Relaxed structures: Zr3TiN2

One point defect at a time was put into Zr3TiN2: N vacancy (next to 2 Ti and 4 Zr); Zr vacancy (site 1 of 2); N interstitial. The perfect cell has 24 atoms. Its lattice was held, and the atoms relaxed.

A neutral N vacancy (next to 2 Ti and 4 Zr) in Zr3TiN2 (Amm2), 24-atom cell, relaxed in PBE:
{"group": "Imm2", "cell": {"a": 7.678, "b": 12.965, "c": 7.35}, "sites": [["N", "2b", 0, 0.5, 0.5173], ["N", "4d", 0, 0.1255, 0.9892], ["N", "4d", 0, 0.2537, 0.5143], ["N", "4d", 0, 0.3768, 0.9892], ["Ti", "4d", 0, 0.135, 0.7063], ["Ti", "4d", 0, 0.3749, 0.7003], ["Zr", "4c", 0.2031, 0, 0.997], ["Zr", "4c", 0.2084, 0.5, 0.9989], ["Zr", "4d", 0, 0.1299, 0.2937], ["Zr", "4d", 0, 0.3756, 0.2976], ["Zr", "8e", 0.2065, 0.2511, 0.9984]]}

A neutral Zr vacancy (site 1 of 2) in Zr3TiN2 (Amm2), 24-atom cell, relaxed in PBE:
{"group": "Imm2", "cell": {"a": 7.678, "b": 12.965, "c": 7.35}, "sites": [["N", "2a", 0, 0, 0.9764], ["N", "2b", 0, 0.5, 0.9803], ["N", "4d", 0, 0.128, 0.5267], ["N", "4d", 0, 0.2475, 0.9952], ["N", "4d", 0, 0.3757, 0.5129], ["Ti", "2a", 0, 0, 0.6807], ["Ti", "2b", 0, 0.5, 0.6974], ["Ti", "4d", 0, 0.2583, 0.7044], ["Zr", "2b", 0, 0.5, 0.2924], ["Zr", "4d", 0, 0.2533, 0.3019], ["Zr", "8e", 0.2046, 0.1209, 0.0038], ["Zr", "8e", 0.2083, 0.3739, 0.9944]]}

A neutral N interstitial in Zr3TiN2 (Amm2), 24-atom cell, relaxed in PBE:
25
Lattice="0 0 7.3497 0 -7.6779 0 6.4825 -3.839 -3.6749" pbc="T T T"
N 6.449 -3.84 -3.589
Zr 6.43 -7.812 -2.188
Ti 6.423 -11.387 -1.468
Ti 3.213 -3.765 -1.479
Zr 1.568 -6.102 -0.095
Zr 4.858 -6.102 -0.095
N 1.603 -3.827 -0.112
N 4.823 -3.827 -0.112
N 6.459 -7.679 0.086
N 3.213 -7.592 0.053
Zr 4.792 -9.258 0.176
Zr 1.634 -1.58 0.176
Zr 3.213 -3.995 1.478
Zr 6.478 -3.973 1.487
N 3.213 -9.556 1.856
Ti 3.213 -7.572 2.21
Zr 4.789 -9.933 3.517
Zr 1.637 -2.255 3.518
N 1.588 -7.671 3.55
N 4.838 -7.671 3.55
Zr 1.575 -5.425 3.786
Zr 4.85 -5.425 3.786
N 3.213 -3.908 3.777
Zr 3.213 -7.776 5.173
Ti 0.003 -3.71 5.882
